Relaxed structures: BaMgSe2

In BaMgSe2 at 6 GPa, every Mg atom was replaced by Ca, Mn, Zn or Cd. Each began in the structure of BaMgSe2, and the atoms and the lattice relaxed at 6 GPa within its symmetry.

BaCaSe2 (R-3m), at 6 GPa, relaxed in PBE (GPAW):
{"group": "R-3m", "cell": {"a": 4.291, "c": 21.205}, "sites": [["Ba", "3a", 0, 0, 0], ["Ca", "3b", 0, 0, 0.5], ["Se", "6c", 0, 0, 0.2404]]}

BaMnSe2 (R-3m), at 6 GPa, spin-polarized, relaxed in PBE (GPAW):
{"group": "R-3m", "cell": {"a": 4.145, "c": 20.162}, "sites": [["Ba", "3a", 0, 0, 0], ["Mn", "3b", 0, 0, 0.5], ["Se", "6c", 0, 0, 0.2322]]}

BaZnSe2 (R-3m), at 6 GPa, relaxed in PBE (GPAW):
{"group": "R-3m", "cell": {"a": 4.13, "c": 20.047}, "sites": [["Ba", "3a", 0, 0, 0], ["Se", "6c", 0, 0, 0.2315], ["Zn", "3b", 0, 0, 0.5]]}

BaCdSe2 (R-3m), at 6 GPa, relaxed in PBE (GPAW):
{"group": "R-3m", "cell": {"a": 4.298, "c": 20.032}, "sites": [["Ba", "3a", 0, 0, 0], ["Cd", "3b", 0, 0, 0.5], ["Se", "6c", 0, 0, 0.2366]]}
